Computed properties of HfFe4Zn (F-43m)

This crystal was built from TiFe4Zn (F-43m) by replacing Ti by Hf.

Structure relaxed by PBEsol in the program VASP. Also run on that structure: r2SCAN (VASP) and v2-sregTM (VASP). Relaxed separately: the machine-learned potential SevenNet-l3i5.

Computing times, on virtual CPUs of a shared AMD EPYC server
Method | k-points | One run
PBEsol (VASP) | 11×11×11 | not given
r2SCAN (VASP) | 11×11×11 | not given
v2-sregTM (VASP) | 11×11×11 | not given
SevenNet-l3i5 | n/a | under 1 s on 1 CPU
PBEsol+DMFT (w2dynamics) | 8×8×8 | 5.4 min on 8 CPUs
One run is the wall time to compute the 6-atom cell from scratch, at fixed geometry with those k-points, plus any analysis of its bands, orbitals and charges, which differs between methods. DMFT's k-points and times are for primitive cells, which can have fewer atoms, and one run covers its bands and all the iterations of its loop.

v2-sregTM is a simplified and regularised form of Tao and Mo's meta-GGA. The density of states is a broadened average over interpolated bands, and can be 20% or more from the value at the Fermi level itself. Bulk HfFe4Zn (HfFe4Zn) was computed with parallel spins. At its relaxed geometry under PBEsol, the lower of two antiparallel starts ends about 90 meV per magnetic atom higher, and no other order was tried.

The crystal is cubic, F-43m (No. 216), with a = 6.697 Å. Its sites are Hf 4a (0, 0, 0); Fe 16e (0.124, 0.124, 0.624); Zn 4c (1/4, 1/4, 1/4).

At 0 K, SevenNet-l3i5 finds no imaginary vibration in a supercell of 48 atoms.

Property | Method and value
Formation energy (eV/atom) | PBEsol gives −0.216, SevenNet-l3i5 gives −0.197
Spin moment per atom (μB) | PBEsol gives 0.96, r2SCAN gives 1.20, v2-sregTM gives 0.99
Volume per atom (Å³) | PBEsol gives 12.52, SevenNet-l3i5 gives 12.80
Bulk modulus (GPa) | SevenNet-l3i5 gives 168
Density of states within 0.4 eV of E_F (states/eV per atom) | PBEsol gives 0.84, r2SCAN gives 0.75, v2-sregTM gives 0.73

It has no band gap in PBEsol, and the states at the Fermi level are mainly Fe d. Dynamical mean-field theory (PBEsol+DMFT in w2dynamics; U = 6.6 eV and J = 0.82 eV on Fe d) describes the paramagnet at 600 K. Such results depend on U and J. The paramagnet is a metal whose quasiparticles are damped, so its mass enhancement is rough. It has a mass enhancement of 2.4 and unscreened d moments of up to 1.0 μB.